Crystal record: Sr5Pb3 (I4/mmm)

Sr5Pb3 was built from Sr (Fm-3m) by replacing 37.5% of the Sr by Pb in an ordered pattern.

How was it computed?
We optimised the atoms and lattice with plane-wave r2SCAN in VASP, keeping the symmetry. For comparison we relaxed it with PBEsol (VASP).

Computing times, on virtual CPUs of a shared server
Method | k-points | One run
r2SCAN (VASP) | 5×5×5 | not given
r2SCAN (GPAW) | 5×5×5 | 11 min on 8 CPUs
PBEsol (VASP) | 5×5×5 | not given
SCAN (VASP) | 5×5×5 | not given
One run is the wall time to compute the 8-atom cell from scratch, at fixed geometry with those k-points, plus any analysis of its bands, orbitals and charges, which differs between methods.

A machine-learned potential finds that this structure, once disturbed, distorts and gains at least 21 meV per atom. The density of states is a broadened average over interpolated bands, and can be 20% or more from the value at the Fermi level itself. The orbitals' densities at the program's own Fermi level add up to more than the r2SCAN density of states. Two such values in three are over 10% too low, and some by half.

Where are the atoms?
The crystal is tetragonal (I4/mmm). Its primitive cell in extended XYZ format, in Å:
8
Lattice="0 5.3266 5.1572 5.3266 0 5.1572 5.3266 5.3266 0" pbc="T T T"
Pb 0 0 0
Pb 2.663 2.663 0
Pb 2.663 2.663 5.157
Sr 2.663 0 2.579
Sr 5.327 2.663 2.579
Sr 0 2.663 2.579
Sr 2.663 5.327 2.579
Sr 5.327 5.327 5.157

What is known of its stability?
At 0 K, PBEsol finds it unstable, with imaginary vibration at the zone centre (down to 41i cm⁻¹).

What does the calculation predict?
Property | r2SCAN | PBEsol
Formation energy (eV/atom) | −0.451 | −0.376
Volume per atom (Å³) | 36.58 | 35.12
Bulk modulus (GPa) | n/a | 25
Density of states within 0.4 eV of E_F (states/eV per atom) | 0.55 | 0.63

It has no band gap in r2SCAN, and the states at the Fermi level are mainly Sr d and Pb p. The machine-learned potential SevenNet-0 has no result, as it relaxes the crystal to another structure.